Relaxed structures: MgZnS2

In MgZnS2, every Zn atom was replaced by Cd or Hg. Each began in the structure of MgZnS2, and the atoms and the lattice relaxed within its symmetry.

MgZnS2 (P3m1), relaxed in HSE06 (our DFT code):
{"group": "P3m1", "cell": {"a": 3.927, "c": 6.392}, "sites": [["Mg", "1b", "1/3", "2/3", 0.9981], ["S", "1b", "1/3", "2/3", 0.3833], ["S", "1c", "2/3", "1/3", 0.868], ["Zn", "1c", "2/3", "1/3", 0.5002]]}

MgZnS2 (P3m1), relaxed in AM05 (Quantum ESPRESSO):
{"group": "P3m1", "cell": {"a": 3.899, "c": 6.371}, "sites": [["Mg", "1b", "1/3", "2/3", 0.9989], ["S", "1b", "1/3", "2/3", 0.3855], ["S", "1c", "2/3", "1/3", 0.865], ["Zn", "1c", "2/3", "1/3", 0.5003]]}

MgZnS2 (P3m1), relaxed in rMS-RPBEl (VASP):
{"group": "P3m1", "cell": {"a": 3.952, "c": 6.451}, "sites": [["Mg", "1b", "1/3", "2/3", 0.9981], ["S", "1b", "1/3", "2/3", 0.3839], ["S", "1c", "2/3", "1/3", 0.8668], ["Zn", "1c", "2/3", "1/3", 0.5009]]}

MgZnS2 (P3m1), relaxed in rSCAN (GPAW):
{"group": "P3m1", "cell": {"a": 3.902, "c": 6.377}, "sites": [["Mg", "1b", "1/3", "2/3", 0.9987], ["S", "1b", "1/3", "2/3", 0.3843], ["S", "1c", "2/3", "1/3", 0.866], ["Zn", "1c", "2/3", "1/3", 0.5005]]}

MgZnS2 (P3m1), relaxed in LDA (SIESTA):
{"group": "P3m1", "cell": {"a": 3.876, "c": 6.352}, "sites": [["Mg", "1b", "1/3", "2/3", 0.9998], ["S", "1b", "1/3", "2/3", 0.385], ["S", "1c", "2/3", "1/3", 0.8647], ["Zn", "1c", "2/3", "1/3", 0.5]]}

MgCdS2 (P3m1), relaxed in HSE06 (our DFT code):
{"group": "P3m1", "cell": {"a": 4.098, "c": 6.626}, "sites": [["Cd", "1c", "2/3", "1/3", 0.5013], ["Mg", "1b", "1/3", "2/3", 0.9958], ["S", "1b", "1/3", "2/3", 0.3664], ["S", "1c", "2/3", "1/3", 0.8861]]}

MgCdS2 (P3m1), relaxed in AM05 (Quantum ESPRESSO):
{"group": "P3m1", "cell": {"a": 4.091, "c": 6.6}, "sites": [["Cd", "1c", "2/3", "1/3", 0.5013], ["Mg", "1b", "1/3", "2/3", 0.9951], ["S", "1b", "1/3", "2/3", 0.3679], ["S", "1c", "2/3", "1/3", 0.8853]]}

MgCdS2 (P3m1), relaxed in rMS-RPBEl (VASP):
{"group": "P3m1", "cell": {"a": 4.137, "c": 6.689}, "sites": [["Cd", "1c", "2/3", "1/3", 0.5016], ["Mg", "1b", "1/3", "2/3", 0.9954], ["S", "1b", "1/3", "2/3", 0.3665], ["S", "1c", "2/3", "1/3", 0.8861]]}

MgCdS2 (P3m1), relaxed in rSCAN (GPAW):
{"group": "P3m1", "cell": {"a": 4.087, "c": 6.617}, "sites": [["Cd", "1c", "2/3", "1/3", 0.5018], ["Mg", "1b", "1/3", "2/3", 0.9956], ["S", "1b", "1/3", "2/3", 0.3662], ["S", "1c", "2/3", "1/3", 0.886]]}

MgCdS2 (P3m1), relaxed in LDA (SIESTA):
{"group": "P3m1", "cell": {"a": 4.056, "c": 6.517}, "sites": [["Cd", "1c", "2/3", "1/3", 0.5011], ["Mg", "1b", "1/3", "2/3", 0.9941], ["S", "1b", "1/3", "2/3", 0.3691], ["S", "1c", "2/3", "1/3", 0.8853]]}

MgHgS2 (P3m1), relaxed in HSE06 (our DFT code):
{"group": "P3m1", "cell": {"a": 4.111, "c": 6.647}, "sites": [["Hg", "1c", "2/3", "1/3", 0.5035], ["Mg", "1b", "1/3", "2/3", 0.994], ["S", "1b", "1/3", "2/3", 0.3642], ["S", "1c", "2/3", "1/3", 0.8879]]}

MgHgS2 (P3m1), relaxed in AM05 (Quantum ESPRESSO):
{"group": "P3m1", "cell": {"a": 4.112, "c": 6.618}, "sites": [["Hg", "1c", "2/3", "1/3", 0.5027], ["Mg", "1b", "1/3", "2/3", 0.993], ["S", "1b", "1/3", "2/3", 0.366], ["S", "1c", "2/3", "1/3", 0.888]]}

MgHgS2 (P3m1), relaxed in rMS-RPBEl (VASP):
{"group": "P3m1", "cell": {"a": 4.155, "c": 6.701}, "sites": [["Hg", "1c", "2/3", "1/3", 0.5034], ["Mg", "1b", "1/3", "2/3", 0.993], ["S", "1b", "1/3", "2/3", 0.3649], ["S", "1c", "2/3", "1/3", 0.8883]]}

MgHgS2 (P3m1), relaxed in rSCAN (GPAW):
{"group": "P3m1", "cell": {"a": 4.112, "c": 6.67}, "sites": [["Hg", "1c", "2/3", "1/3", 0.5048], ["Mg", "1b", "1/3", "2/3", 0.9937], ["S", "1b", "1/3", "2/3", 0.3618], ["S", "1c", "2/3", "1/3", 0.8893]]}

MgHgS2 (P3m1), relaxed in LDA (SIESTA):
{"group": "P3m1", "cell": {"a": 4.082, "c": 6.536}, "sites": [["Hg", "1c", "2/3", "1/3", 0.5014], ["Mg", "1b", "1/3", "2/3", 0.993], ["S", "1b", "1/3", "2/3", 0.367], ["S", "1c", "2/3", "1/3", 0.8881]]}

MgCdS2 (P3m1), held on the lattice of MgZnS2, relaxed in HSE06 (our DFT code):
{"group": "P3m1", "cell": {"a": 3.927, "c": 6.392}, "sites": [["Cd", "1c", "2/3", "1/3", 0.5044], ["Mg", "1b", "1/3", "2/3", 0.9944], ["S", "1b", "1/3", "2/3", 0.363], ["S", "1c", "2/3", "1/3", 0.8878]]}

MgCdS2 (P3m1), held on the lattice of MgZnS2, relaxed in r2SCAN (our DFT code):
{"group": "P3m1", "cell": {"a": 3.91, "c": 6.384}, "sites": [["Cd", "1c", "2/3", "1/3", 0.5053], ["Mg", "1b", "1/3", "2/3", 0.9943], ["S", "1b", "1/3", "2/3", 0.3621], ["S", "1c", "2/3", "1/3", 0.8879]]}

MgCdS2 (P3m1), held on the lattice of MgZnS2, relaxed in AM05 (Quantum ESPRESSO):
{"group": "P3m1", "cell": {"a": 3.899, "c": 6.371}, "sites": [["Cd", "1c", "2/3", "1/3", 0.5052], ["Mg", "1b", "1/3", "2/3", 0.9944], ["S", "1b", "1/3", "2/3", 0.3633], ["S", "1c", "2/3", "1/3", 0.8867]]}

MgCdS2 (P3m1), held on the lattice of MgZnS2, relaxed in rMS-RPBEl (VASP):
{"group": "P3m1", "cell": {"a": 3.952, "c": 6.451}, "sites": [["Cd", "1c", "2/3", "1/3", 0.505], ["Mg", "1b", "1/3", "2/3", 0.9944], ["S", "1b", "1/3", "2/3", 0.363], ["S", "1c", "2/3", "1/3", 0.8872]]}

MgCdS2 (P3m1), held on the lattice of MgZnS2, relaxed in rSCAN (GPAW):
{"group": "P3m1", "cell": {"a": 3.902, "c": 6.377}, "sites": [["Cd", "1c", "2/3", "1/3", 0.5054], ["Mg", "1b", "1/3", "2/3", 0.9945], ["S", "1b", "1/3", "2/3", 0.3622], ["S", "1c", "2/3", "1/3", 0.8875]]}

MgCdS2 (P3m1), held on the lattice of MgZnS2, relaxed in LDA (SIESTA):
{"group": "P3m1", "cell": {"a": 3.876, "c": 6.352}, "sites": [["Cd", "1c", "2/3", "1/3", 0.5056], ["Mg", "1b", "1/3", "2/3", 0.9946], ["S", "1b", "1/3", "2/3", 0.3636], ["S", "1c", "2/3", "1/3", 0.8858]]}
